Relaxed structures: Ag2GeS3

In Ag2GeS3, one Ge atom in 6 was replaced by B or In. All runs used one cell of 36 atoms, in which the atoms and the lattice relaxed.

B substituting for Ge in Ag2GeS3 (Cmc21), 1 in 6, relaxed in r2SCAN:
36
Lattice="-5.7724 3.4433 -6.3234 5.7724 3.4433 -6.3234 0 -7.107 -6.4405" pbc="T T T"
Ge 0 2.211 -16.073
Ag -1.9 -1.197 -15.875
Ag 1.9 -1.197 -15.875
S 0 2.348 -13.735
S -1.835 -1.606 -13.4
S 1.835 -1.606 -13.4
Ag -4.17 -2.682 -12.843
Ge 0 -2.66 -12.844
Ag 4.17 -2.682 -12.843
Ge 0 4.46 -12.842
Ag -1.789 0.772 -12.661
Ag 1.789 0.772 -12.661
S 0 -2.837 -10.529
S 0 4.442 -10.502
S -3.947 -2.264 -10.338
S 3.947 -2.264 -10.338
S -1.869 1.35 -10.206
S 1.869 1.35 -10.206
B 0 -4.652 -9.8
Ag -1.707 -1.106 -9.718
Ag 1.707 -1.106 -9.718
Ge 0 2.329 -9.65
Ag -4.125 2.57 -9.541
Ag 4.125 2.57 -9.541
S 0 -4.519 -7.696
S 0 2.378 -7.333
S -1.844 -1.441 -7.178
S 1.844 -1.441 -7.178
S -3.907 2.008 -7.051
S 3.907 2.008 -7.051
Ge 0 -2.502 -6.676
Ag -1.75 0.764 -6.088
Ag 1.75 0.764 -6.088
S 0 -2.584 -4.319
S -1.593 1.551 -3.769
S 1.593 1.551 -3.769

B substituting for Ge in Ag2GeS3 (Cmc21), 1 in 6, relaxed in PBEsol:
36
Lattice="-5.6997 3.3826 -6.3434 5.6997 3.3826 -6.3434 0 -6.9234 -6.4291" pbc="T T T"
Ge 0 2.166 -16.121
Ag -1.9 -1.224 -15.87
Ag 1.9 -1.224 -15.87
S 0 2.321 -13.774
S -1.842 -1.46 -13.424
S 1.842 -1.46 -13.424
Ge 0 -2.523 -12.853
Ge 0 4.438 -12.879
Ag -4.116 -2.48 -12.799
Ag 4.116 -2.48 -12.799
Ag -1.753 0.884 -12.675
Ag 1.753 0.884 -12.675
S 0 -2.746 -10.528
S 0 4.4 -10.529
S -3.859 -2.265 -10.347
S 3.859 -2.265 -10.347
S -1.876 1.268 -10.243
S 1.876 1.268 -10.243
B 0 -4.563 -9.813
Ge 0 2.269 -9.7
Ag -1.698 -1.132 -9.647
Ag 1.698 -1.132 -9.647
Ag -4.062 2.438 -9.532
Ag 4.062 2.438 -9.532
S 0 -4.424 -7.737
S 0 2.331 -7.372
S -1.855 -1.324 -7.168
S 1.855 -1.324 -7.168
S -3.84 2.075 -7.08
S 3.84 2.075 -7.08
Ge 0 -2.399 -6.694
Ag -1.753 0.909 -6.174
Ag 1.753 0.909 -6.174
S 0 -2.502 -4.329
S -1.579 1.439 -3.813
S 1.579 1.439 -3.813

In substituting for Ge in Ag2GeS3 (Cmc21), 1 in 6, relaxed in r2SCAN:
36
Lattice="-5.9084 3.5449 -6.5435 5.9084 3.5449 -6.5435 0 -7.0042 -6.4978" pbc="T T T"
Ge 0 2.486 -16.513
Ag -1.772 -0.943 -16.349
Ag 1.772 -0.943 -16.349
S 0 2.587 -14.157
S -1.852 -1.269 -13.852
S 1.852 -1.269 -13.852
Ge 0 4.695 -13.282
Ge 0 -2.261 -13.236
Ag -3.977 -2.426 -12.986
Ag 3.977 -2.426 -12.986
Ag -1.857 1.114 -13.038
Ag 1.857 1.114 -13.038
S 0 -2.348 -10.97
S 0 4.523 -10.941
S -4.041 -2.074 -10.477
S 4.041 -2.074 -10.477
S -1.836 1.387 -10.539
S 1.836 1.387 -10.539
In 0 -4.652 -9.952
Ge 0 2.438 -9.996
Ag -1.79 -0.991 -9.717
Ag 1.79 -0.991 -9.717
Ag -4.032 2.518 -9.747
Ag 4.032 2.518 -9.747
S 0 2.603 -7.65
S 0 -4.52 -7.396
S -4.054 2.179 -7.272
S 4.054 2.179 -7.272
S -1.828 -1.364 -7.238
S 1.828 -1.364 -7.238
Ge 0 -2.423 -6.633
Ag -1.782 1.07 -6.549
Ag 1.782 1.07 -6.549
S 0 -2.477 -4.282
S -2.059 1.279 -4.082
S 2.059 1.279 -4.082

In substituting for Ge in Ag2GeS3 (Cmc21), 1 in 6, relaxed in PBEsol:
36
Lattice="-5.8369 3.4747 -6.5088 5.8369 3.4747 -6.5088 0 -6.8795 -6.4709" pbc="T T T"
Ge 0 2.394 -16.436
Ag -1.747 -0.999 -16.233
Ag 1.747 -0.999 -16.233
S 0 2.504 -14.074
S -1.859 -1.21 -13.78
S 1.859 -1.21 -13.78
Ge 0 -2.214 -13.159
Ge 0 4.633 -13.219
Ag -1.833 1.137 -12.968
Ag 1.833 1.137 -12.968
Ag -3.936 -2.334 -12.913
Ag 3.936 -2.334 -12.913
S 0 -2.284 -10.881
S 0 4.459 -10.871
S -1.846 1.308 -10.509
S 1.846 1.308 -10.509
S -3.964 -2.11 -10.443
S 3.964 -2.11 -10.443
In 0 -4.6 -9.913
Ge 0 2.358 -9.941
Ag -1.8 -1.025 -9.674
Ag 1.8 -1.025 -9.674
Ag -3.986 2.404 -9.703
Ag 3.986 2.404 -9.703
S 0 2.51 -7.583
S 0 -4.46 -7.363
S -3.974 2.196 -7.257
S 3.974 2.196 -7.257
S -1.84 -1.286 -7.229
S 1.84 -1.286 -7.229
Ge 0 -2.344 -6.617
Ag -1.788 1.099 -6.505
Ag 1.788 1.099 -6.505
S 0 -2.411 -4.258
S -2.057 1.208 -4.071
S 2.057 1.208 -4.071
